Relaxed structures: ZrCl4

In ZrCl4, every Zr atom was replaced by Ti, Sn or Hf. Each began in the structure of ZrCl4, and the atoms and the lattice relaxed within its symmetry.

SnCl4 (P2/c), held on the lattice of ZrCl4, relaxed in PBE+D3(BJ) (VASP):
{"group": "P2/c", "cell": {"a": 6.326, "b": 7.406, "c": 6.209, "beta": 108.68}, "sites": [["Cl", "4g", 0.2293, 0.1088, 0.9888], ["Cl", "4g", 0.261, 0.3597, 0.4822], ["Sn", "2e", 0, 0.1598, 0.25]]}
